Relaxed structures: Sn3Ge3N8

In Sn3Ge3N8, a fraction x of the N atoms was replaced by P. Every composition used one cell of 14 atoms with 8 of these sites, and the atoms and the lattice relaxed.

Sn3Ge3P2N6 (P-6), unstable to distortion according to a learned potential, relaxed in PBEsol:
{"group": "P-6", "cell": {"a": 9.283, "c": 3.267}, "sites": [["Ge", "3j", 0.1491, 0.7667, 0], ["N", "3j", 0.0033, 0.2735, 0], ["N", "3k", 0.0297, 0.7054, 0.5], ["P", "1c", "1/3", "2/3", 0], ["P", "1f", "2/3", "1/3", 0.5], ["Sn", "3k", 0.3622, 0.1423, 0.5]]}

Sn3Ge3P5N3 (P-6), unstable to distortion according to a learned potential, relaxed in PBEsol:
{"group": "P-6", "cell": {"a": 9.671, "c": 3.383}, "sites": [["Ge", "3j", 0.128, 0.7267, 0], ["N", "3k", 0.0163, 0.6463, 0.5], ["P", "1c", "1/3", "2/3", 0], ["P", "1f", "2/3", "1/3", 0.5], ["P", "3j", 0.0118, 0.1778, 0], ["Sn", "3k", 0.3687, 0.1557, 0.5]]}

Sn3Ge3P8 (P-6), unstable to distortion according to a learned potential, relaxed in PBEsol:
{"group": "P-6", "cell": {"a": 10.481, "c": 3.778}, "sites": [["Ge", "3j", 0.1802, 0.7626, 0], ["P", "1c", "1/3", "2/3", 0], ["P", "1f", "2/3", "1/3", 0.5], ["P", "3j", 0.3168, 0.0198, 0], ["P", "3k", 0.0211, 0.701, 0.5], ["Sn", "3k", 0.4924, 0.0641, 0.5]]}
